Computed properties of CdHgZnSe3 (P3m1)

This crystal was built from CdHgZnTe3 (P3m1; itself made from HgTe by substitution) by replacing Te by Se.

Method
Structure relaxed by PBE in the program VASP. Also run on that structure: the hybrid HSE06+D3(BJ) (VASP) and mBJ (VASP). Relaxed separately: the machine-learned potential MACE-MPA-0.

Computing times, on virtual CPUs of a shared server
Method | k-points | One run
PBE (VASP) | 8×8×3 | 68 s on 1 CPU
mBJ (VASP) | 8×8×3 | 2.6 min on 1 CPU
HSE06+D3(BJ) (VASP) | 5×5×2 | 15 min on 4 CPUs
MACE-MPA-0 | n/a | under 1 s on 1 CPU
One run is the wall time to compute the 6-atom cell from scratch, at fixed geometry with those k-points, plus any analysis of its bands, orbitals and charges, which differs between methods.

Spin-orbit coupling is left out of the properties listed below, though the crystal holds Hg.

Structure
The crystal is trigonal (P3m1). Its primitive cell in POSCAR format:
CdHgZnSe3
1.0
2.144 0 3.7136
2.144 0 -3.7136
0 10.5579 0
Zn Cd Se Hg
1 1 3 1
Direct
0.3333 0.6667 0.6646
0.6667 0.3333 0.3428
0 0 0.2502
0.6667 0.3333 0.5971
0.3333 0.6667 0.8994
0 0 0.9958

Zn has 4 Se at 2.48 to 2.58 Å; Cd has 4 Se at 2.66 to 2.69 Å; Hg has 4 Se at 2.68 to 2.69 Å.

Properties
Property | Method and value
Band gap (eV) | PBE gives 0.00, HSE06+D3(BJ) gives 0.78, mBJ gives 1.05
Formation energy (eV/atom) | PBE gives −0.484, MACE-MPA-0 gives −0.498
Volume per atom (Å³) | PBE gives 28.02, MACE-MPA-0 gives 28.23
Bulk modulus (GPa) | PBE gives 47, MACE-MPA-0 gives 43
Harmonic-mean electron mass (m_e) | mBJ gives 0.121
Harmonic-mean hole mass (m_e) | mBJ gives 0.31
Highest TO phonon at Γ (cm⁻¹) | PBE gives 204, MACE-MPA-0 gives 199

It has no band gap in PBE. The force field Stillinger-Weber disagrees on the highest TO phonon at Γ, giving 313 cm⁻¹.

Stability
At 0 K, PBE finds no imaginary vibration at the zone centre.